Relaxed structures: PbGe2SiSe5

In PbGe2SiSe5, every Se atom was replaced by S or Te. Each began in the structure of PbGe2SiSe5, and the atoms and the lattice relaxed within its symmetry.

PbGe2SiS5 (Cm), held on the lattice of PbGe2SiSe5, relaxed in PBE (VASP):
{"group": "Cm", "cell": {"a": 12.65, "b": 5.779, "c": 9.029, "beta": 134.28}, "sites": [["Ge", "2a", 0.0617, 0, 0.7862], ["Ge", "2a", 0.4761, 0, 0.987], ["Pb", "2a", 0.3063, 0, 0.3943], ["S", "2a", 0.1045, 0.5, 0.7375], ["S", "2a", 0.2333, 0, 0.6493], ["S", "2a", 0.3088, 0.5, 0.4653], ["S", "2a", 0.4342, 0.5, 0.913], ["S", "2a", 0.4772, 0, 0.2745], ["Si", "2a", 0.1979, 0.5, 0.593]]}
